Crystal record: Ta3NbBi4 (C2)

Ta3NbBi4 was derived from NbBi (I41md; itself made from TaAs by substitution) by replacing 75% of the Nb by Ta in an ordered pattern.

How was it computed?
GPAW relaxed the cell in PBE, with GPAW's PBE PAW data sets, plane waves to 500 eV, Gaussian smearing of 0.1 eV.

Computing times, on virtual CPUs of a shared server
Method | k-points | One run
PBE (GPAW) | 7×7×7 | 3.1 min on 8 CPUs
One run is the wall time to compute the 8-atom cell from scratch, at fixed geometry with those k-points, plus any analysis of its bands, orbitals and charges, which differs between methods.

The density of states is a broadened average over interpolated bands, and can be 20% or more from the value at the Fermi level itself.

Where are the atoms?
The crystal is monoclinic (C2). Its primitive cell in fractional coordinates:
a, b, c = 5.432, 5.432, 6.849 Å; α, β, γ = 90.15°, 66.64°, 90.38°
Nb 0.2514 0.25 0.9972
Ta 0.7529 0.75 0.9943
Ta 0.248 0.9976 0.4975
Ta 0.7546 0.5024 0.4975
Bi 0.8309 0.25 0.8382
Bi 0.3307 0.75 0.8386
Bi 0.3337 0.4982 0.338
Bi 0.8282 0.0018 0.338

What is known of its stability?
In PBE it is unstable against its elements.

What does the calculation predict?
Formation energy (eV/atom): PBE gives 0.485
Volume per atom (Å³): PBE gives 23.19
Density of states within 0.4 eV of E_F (states/eV per atom): PBE gives 0.37

It has no band gap in PBE, and the states at the Fermi level are mainly Ta d and Nb d. The machine-learned potential SevenNet-0 has no result, as it relaxes the crystal to another structure.